FeInF6 (R-3)

FeInF6 was derived from RuAuF6 (R-3) by replacing Ru by Fe, then replacing Au by In.

How was it computed?
r2SCAN: meta-GGA DFT (our DFT code), gave the structure
G0W0@HSE06: many-body GW (VASP), at the r2SCAN geometry

Computing times, on virtual CPUs of a shared Intel Xeon server
Method | k-points | One run
r2SCAN (our DFT code) | 6×6×6 | 71 s on 1 CPU
r2SCAN+rVV10 (our DFT code) | 6×6×6 | 55 s on 1 CPU
TASK (VASP) | 6×6×6 | not given
HSE06 (our DFT code) | 6×6×6 | 2.5 min on 6 CPUs
r2SCANh (our DFT code) | 3×3×3 | 1.9 min on 1 CPU
G0W0@HSE06 (VASP) | 2×2×2 | not given
QSGW (VASP) | 2×2×2 | not given
G0W0+BSE (VASP) | 4×4×4 | not given
PBEsol+DMFT (w2dynamics) | 8×8×8 | not given
One run is the wall time to compute the 8-atom cell from scratch, at fixed geometry with those k-points, plus any analysis of its bands, orbitals and charges, which differs between methods. Semilocal runs correct the energies, forces and stresses of r2SCANh (our DFT code) for a coarse k-mesh, and a single run's time leaves them out. The time of a method with +BSE in its name includes its semilocal bands and screening, but not the run whose gap it borrows. DMFT's k-points and times are for primitive cells, which can have fewer atoms, and one run covers its bands and all the iterations of its loop.

The G0W0@HSE06 gap is rough, as its basis and k-mesh aren't fully converged. Bulk FeInF6 was computed with parallel spins. At its relaxed geometry under PBEsol, the lower of two antiparallel starts ends about 15 meV per magnetic atom lower, so the moment, gap and stability given are not the ground state's.

Where are the atoms?
The crystal is trigonal (R-3). Its primitive cell in JSON:
{"lattice_angstrom": [[4.6645, 2.5944, 1.4979], [4.6645, -2.5944, 1.4979], [4.6645, 0.0, -2.9958]], "species": ["F", "F", "F", "F", "F", "F", "Fe", "In"], "fractional": [[0.8648, 0.2611, 0.6148], [0.1352, 0.7389, 0.3852], [0.2611, 0.6148, 0.8648], [0.7389, 0.3852, 0.1352], [0.6148, 0.8648, 0.2611], [0.3852, 0.1352, 0.7389], [0.5, 0.5, 0.5], [0.0, 0.0, 0.0]]}

What is known of its stability?
At 0 K, r2SCAN finds no imaginary vibration at the zone centre.

What does the calculation predict?
Method | Band gap (eV) | Formation energy (eV/atom) | Spin moment per atom (μB) | Volume per atom (Å³)
r2SCAN | 2.68 | −2.701 | 0.62 | 13.59
G0W0@HSE06 | 8.30 | n/a | n/a | n/a

In r2SCAN the valence edge is mainly F p and Fe d; the conduction edge is mainly Fe d. In VASP, PBEsol gives a volume per atom of 13.84 Å³ (while in our DFT code it gives 14.13 Å³). QSGW tends to overestimate gaps. The self-consistent QSGW in the program VASP gives a band gap of 10.31 eV. The machine-learned potential MACE-MPA-0 disagrees on the volume per atom, giving 15.64 Å³. The hybrid HSE06 in our DFT code disagrees on the volume per atom, giving 14.93 Å³. Dynamical mean-field theory (PBEsol+DMFT in w2dynamics; U = 7.2 eV and J = 0.82 eV on Fe d; a static U of 12 eV on F p) describes the paramagnet at 600 K. Such results depend on U and J, and a gap is typically 0.6 eV off. The paramagnet is an insulator, whose states are 56% Fe d just below the gap and 95% just above. It has a gap of about 6.2 eV and unscreened d moments of up to 4.8 μB. Excitons were added by the Bethe-Salpeter equation (G0W0+BSE, in VASP), on r2SCAN bands moved rigidly to the gap of G0W0@HSE06. In tests, such excitons' binding energies lay 10 to 90% above those of published calculations. The ions are held still. In a polar crystal their screening weakens the real binding, at times severalfold if it is well under 1 eV. In a magnet the binding energy is rough, and excitons that flip a spin are left out. The equation's k-mesh and limited bands can put its refractive index 5% off, or 10% near the absorption edge. Too narrow a borrowed gap puts the excitons too low by as much, and an index too high. In G0W0+BSE, the lowest direct exciton's binding energy is 3.07 eV, the lowest bright exciton's energy is 6.99 eV and the mean refractive index at 589 nm is 1.46. The binding energy counts from the smallest direct gap, and that exciton is dark or weak.